Orthorhombic In2B2N3As from first principles

This crystal was built from Al2B2N3As (Imm2; itself made from BN by substitution) by replacing Al by In.

Method
The geometry is from r2SCAN+rVV10 (VASP, 520 eV cutoff) under symmetry constraints. Single-point runs followed with the hybrid HSE06 (VASP) and RPA@r2SCAN (VASP). Values from rev-vdW-DF2 (VASP) follow a separate relaxation.

Computing times, on virtual CPUs of a shared Intel Xeon server
Method | k-points | One run
r2SCAN+rVV10 (VASP) | 9×9×9 | 4.6 min on 2 CPUs
rev-vdW-DF2 (VASP) | 9×9×9 | 3.6 min on 1 CPU
r2SCAN (VASP) | 9×9×9 | 7.2 min on 1 CPU
HSE06 (VASP) | 5×5×5 | 6.5 min on 16 CPUs
HSEsol (VASP) | 5×5×5 | 6.9 min on 16 CPUs
RPA@r2SCAN (VASP) | n/a | 2.6 h on 16 CPUs
One run is the wall time to compute the 8-atom cell from scratch, at fixed geometry with those k-points, plus any analysis of its bands, orbitals and charges, which differs between methods. The RPA's time for a cell covers about twenty starts of its program, on the primitive cell and several k-meshes, which count as one run.

The cell's proportions changed by 62% as it relaxed. A machine-learned potential finds that this structure, once disturbed, distorts and gains at least 117 meV per atom. The RPA's numerical error is about 5 meV per atom in a crystal with a clear gap and 15 in one without, or at times three times that, so it doesn't resolve smaller differences.

Structure
{"space_group": "Imm2 (No. 44)", "abc_angstrom": [3.286, 9.511, 6.759], "angles": [90, 90, 90], "sites": [["B", "2b", 0, 0.5, 0.2382], ["B", "2a", 0, 0, 0.0714], ["N", "2a", 0, 0, 0.8667], ["N", "4d", 0, 0.3412, 0.178], ["In", "4d", 0, 0.2467, 0.8648], ["As", "2b", 0.5, 0, 0.238]]}

In has 1 As at 2.56, 1 B at 2.73 and 4 N at 2.23 to 2.35 Å.

Properties
Property | r2SCAN+rVV10 | HSE06 | rev-vdW-DF2 | RPA@r2SCAN
Band gap (eV) | 0.12 | 0.74 | 0.00 | n/a
Formation energy (eV/atom) | 0.010 | n/a | 0.113 | 0.135
Volume per atom (Å³) | 13.20 | n/a | 13.41 | n/a

The r2SCAN+rVV10 gap is so narrow that the bands may be crossed or inverted.